Relaxed structures: MgZnO2

In MgZnO2, a fraction x of the Mg atoms was replaced by Cd. Every composition used one cell of 8 atoms with 2 of these sites, and the atoms and the lattice relaxed.

CdZnO2 (Pmc21), relaxed in PBE (VASP):
{"group": "Pmc2_1", "cell": {"a": 3.44, "b": 6.072, "c": 5.579}, "sites": [["Cd", "2a", 0, 0.3267, 0.9994], ["O", "2a", 0, 0.3161, 0.5956], ["O", "2b", 0.5, 0.1392, 0.1435], ["Zn", "2b", 0.5, 0.1615, 0.5009]]}
